Relaxed structures: Mg2ZnO3

Biaxial strain was applied to Mg2ZnO3 in the (100) plane. Positive strain is tensile. Indices refer to the conventional cell of the ordered crystal (I4/mmm). On the cubic axes of the simpler crystal in which Mg and Zn aren't told apart, (100) is of the type {110}. The atoms and the rest of the lattice relaxed, so that the only stress is the imposed one.

Mg2ZnO3 (I4/mmm), relaxed in LDA (CP2K):
{"group": "I4/mmm", "cell": {"a": 2.979, "c": 12.635}, "sites": [["Mg", "4e", 0, 0, 0.3348], ["O", "2b", 0, 0, 0.5], ["O", "4e", 0, 0, 0.1679], ["Zn", "2a", 0, 0, 0]]}

Mg2ZnO3 (I4/mmm), -1% biaxial strain in the (100) plane, relaxed in PBEsol (VASP):
{"group": "Immm", "cell": {"a": 2.966, "b": 3.014, "c": 12.55}, "sites": [["Mg", "4i", 0, 0, 0.3345], ["O", "2c", 0, 0, 0.5], ["O", "4i", 0, 0, 0.1682], ["Zn", "2a", 0, 0, 0]]}

Mg2ZnO3 (I4/mmm), -1% biaxial strain in the (100) plane, relaxed in LDA (CP2K):
{"group": "Immm", "cell": {"a": 2.949, "b": 2.996, "c": 12.506}, "sites": [["Mg", "4i", 0, 0, 0.3348], ["O", "2c", 0, 0, 0.5], ["O", "4i", 0, 0, 0.168], ["Zn", "2a", 0, 0, 0]]}

Mg2ZnO3 (I4/mmm), -0.5% biaxial strain in the (100) plane, relaxed in PBEsol (VASP):
{"group": "Immm", "cell": {"a": 2.981, "b": 3.005, "c": 12.613}, "sites": [["Mg", "4i", 0, 0, 0.3345], ["O", "2c", 0, 0, 0.5], ["O", "4i", 0, 0, 0.1682], ["Zn", "2a", 0, 0, 0]]}

Mg2ZnO3 (I4/mmm), -0.5% biaxial strain in the (100) plane, relaxed in LDA (CP2K):
{"group": "Immm", "cell": {"a": 2.964, "b": 2.987, "c": 12.569}, "sites": [["Mg", "4i", 0, 0, 0.3348], ["O", "2c", 0, 0, 0.5], ["O", "4i", 0, 0, 0.168], ["Zn", "2a", 0, 0, 0]]}

Mg2ZnO3 (I4/mmm), +0.5% biaxial strain in the (100) plane, relaxed in PBEsol (VASP):
{"group": "Immm", "cell": {"a": 2.988, "b": 3.011, "c": 12.74}, "sites": [["Mg", "4i", 0, 0, 0.3345], ["O", "2c", 0, 0, 0.5], ["O", "4i", 0, 0, 0.1682], ["Zn", "2a", 0, 0, 0]]}

Mg2ZnO3 (I4/mmm), +0.5% biaxial strain in the (100) plane, relaxed in LDA (CP2K):
{"group": "Immm", "cell": {"a": 2.971, "b": 2.994, "c": 12.695}, "sites": [["Mg", "4i", 0, 0, 0.3348], ["O", "2c", 0, 0, 0.5], ["O", "4i", 0, 0, 0.1679], ["Zn", "2a", 0, 0, 0]]}

Mg2ZnO3 (I4/mmm), +1% biaxial strain in the (100) plane, relaxed in PBEsol (VASP):
{"group": "Immm", "cell": {"a": 2.979, "b": 3.026, "c": 12.803}, "sites": [["Mg", "4i", 0, 0, 0.3345], ["O", "2c", 0, 0, 0.5], ["O", "4i", 0, 0, 0.1681], ["Zn", "2a", 0, 0, 0]]}

Mg2ZnO3 (I4/mmm), +1% biaxial strain in the (100) plane, relaxed in LDA (CP2K):
{"group": "Immm", "cell": {"a": 2.963, "b": 3.009, "c": 12.759}, "sites": [["Mg", "4i", 0, 0, 0.3348], ["O", "2c", 0, 0, 0.5], ["O", "4i", 0, 0, 0.1678], ["Zn", "2a", 0, 0, 0]]}

Mg2ZnO3 (I4/mmm), +1% biaxial strain in the (100) plane, other dimensions held, relaxed in PBEsol (VASP):
{"group": "Immm", "cell": {"a": 2.996, "b": 3.026, "c": 12.803}, "sites": [["Mg", "4i", 0, 0, 0.3345], ["O", "2c", 0, 0, 0.5], ["O", "4i", 0, 0, 0.1681], ["Zn", "2a", 0, 0, 0]]}

Mg2ZnO3 (I4/mmm), +1% biaxial strain in the (100) plane, other dimensions held, relaxed in LDA (CP2K):
{"group": "Immm", "cell": {"a": 2.979, "b": 3.009, "c": 12.759}, "sites": [["Mg", "4i", 0, 0, 0.3349], ["O", "2c", 0, 0, 0.5], ["O", "4i", 0, 0, 0.1678], ["Zn", "2a", 0, 0, 0]]}
